Relaxed structures: VPt3Se8

In VPt3Se8, every Se atom was replaced by S or Te. Each began in the structure of VPt3Se8, and the atoms and the lattice relaxed within its symmetry.

VPt3S8 (P2/m), held on the lattice of VPt3Se8, spin-polarized, relaxed in PBE+D3(BJ) (VASP):
{"group": "P2/m", "cell": {"a": 5.083, "b": 3.685, "c": 12.843, "beta": 90.33}, "sites": [["Pt", "1b", 0, 0.5, 0], ["Pt", "2m", 0.0048, 0, 0.2493], ["S", "2m", 0.2275, 0, 0.9167], ["S", "2m", 0.2383, 0, 0.4158], ["S", "2n", 0.2273, 0.5, 0.6691], ["S", "2n", 0.2329, 0.5, 0.1663], ["V", "1f", 0, 0.5, 0.5]]}
